BaCu2TiO3Se (P1)

BaCu2TiO3Se was modelled from BaCu2GeS3Se (P1) by replacing Ge by Ti, then replacing S by O.

We optimised the atoms and lattice with plane-wave r2SCAN in our DFT code. We then ran the hybrid HSE06 (VASP) on the result. For comparison we relaxed it with PBEsol (our DFT code).

Computing times, on virtual CPUs of a shared AMD EPYC server
Method | k-points | One run
r2SCAN (our DFT code) | 4×5×4 | 62 s on 1 CPU
PBEsol (our DFT code) | 4×5×4 | 40 s on 1 CPU
r2SCAN+D3(BJ)-ATM (our DFT code) | 4×5×4 | 32 s on 1 CPU
HSE06 (VASP) | 3×3×3 | not given
One run is the wall time to compute the 8-atom cell from scratch, at fixed geometry with those k-points, plus any analysis of its bands, orbitals and charges, which differs between methods.

The cell's proportions changed by 58% as it relaxed.

data_BaCu2TiO3Se
_symmetry_space_group_name_H-M 'P1'
_symmetry_Int_Tables_number 1
_cell_length_a 4.993
_cell_length_b 5.089
_cell_length_c 6.309
_cell_angle_alpha 111.51
_cell_angle_beta 109.47
_cell_angle_gamma 92.74
loop_
_atom_site_label
_atom_site_fract_x
_atom_site_fract_y
_atom_site_fract_z
O1 0.4676 0.7962 0.8959
O2 0.0558 0.3886 0.9084
O3 0.4092 0.1555 0.6001
Cu1 0.5221 0.7828 0.599
Cu2 0.7756 0.356 0.5996
Ti1 0.3944 0.4372 0.8744
Se1 0.7425 0.558 0.3235
Ba1 0.0858 0.0074 0.135

Property | r2SCAN | HSE06 | PBEsol
Band gap (eV) | 1.93 | 3.15 | 1.68
Formation energy (eV/atom) | −1.933 | n/a | −1.769
Volume per atom (Å³) | 17.24 | n/a | 16.60
Mean static permittivity | 11.2 | n/a | 12.4
Bulk modulus (GPa) | n/a | n/a | 51
Harmonic-mean electron mass (m_e) | 1.862 | n/a | 1.729

In r2SCAN the gap is indirect; the valence edge is mainly Cu d; the conduction edge is mainly Ti d. mBEEF in the program VASP has no result, as its relaxation didn't settle in 14 steps.

At 0 K, r2SCAN finds no imaginary vibration at the zone centre.